Orthorhombic Cs2GeClBr3 from first principles

The starting structure is a calculated one from the Alexandria database (agm004759547).

Method
The geometry is from HSE06 (VASP, 500 eV cutoff) under symmetry constraints. Single-point runs followed with SCAN (VASP). Values from r2SCAN (VASP) and the machine-learned potential PET-OMAD-S follow a separate relaxation.

Computing times, on virtual CPUs of a shared Intel Xeon server
Method | k-points | One run
HSE06 (VASP) | 3×3×3 | 5.9 min on 4 CPUs
r2SCAN (VASP) | 5×5×5 | 5.3 min on 1 CPU
SCAN (VASP) | 5×5×5 | 11 min on 1 CPU
SCAN+rVV10 (VASP) | 5×5×5 | 4.1 min on 2 CPUs
PET-OMAD-S | n/a | under 1 s on 1 CPU
One run is the wall time to compute the 7-atom cell from scratch, at fixed geometry with those k-points, plus any analysis of its bands, orbitals and charges, which differs between methods. Semilocal runs correct the energies, forces and stresses of HSE06 (VASP) for a coarse k-mesh, and a single run's time leaves them out.

A machine-learned potential finds that this structure, once disturbed, distorts and gains at least 8 meV per atom. The formation energy's elemental references include the Br2 molecule. The HSE06 k-mesh is coarse, which can put its gap about 0.05 eV off.

Structure
Orthorhombic, Immm (No. 71), with a = 5.335 Å, b = 5.550 Å, c = 18.124 Å
Cl 2b (1/2, 0, 0)
Ge 2a (0, 0, 0)
Br 2d (0, 1/2, 0), 4i (0, 0, 0.1557)
Cs 4i (0, 0, 0.3590)

Ge has 4 Br at 2.78 to 2.82 and 2 Cl at 2.67 Å.

Stability
At 0 K, PBEsol in the program VASP finds it unstable, with imaginary vibration at the zone centre (down to 91i cm⁻¹).

Properties
Property | HSE06 | r2SCAN | PET-OMAD-S | SCAN
Band gap (eV) | 1.95 | 1.51 | n/a | 1.52
Formation energy (eV/atom) | −1.473 | −1.607 | −1.474 | n/a
Volume per atom (Å³) | 38.33 | 37.58 | 36.03 | n/a
Bulk modulus (GPa) | n/a | n/a | 18 | n/a
Harmonic-mean electron mass (m_e) | 0.207 | 0.194 | n/a | 0.199
Harmonic-mean hole mass (m_e) | 0.22 | 0.20 | n/a | 0.21
Shear modulus (GPa) | n/a | n/a | 8 | n/a

In HSE06 the gap is direct.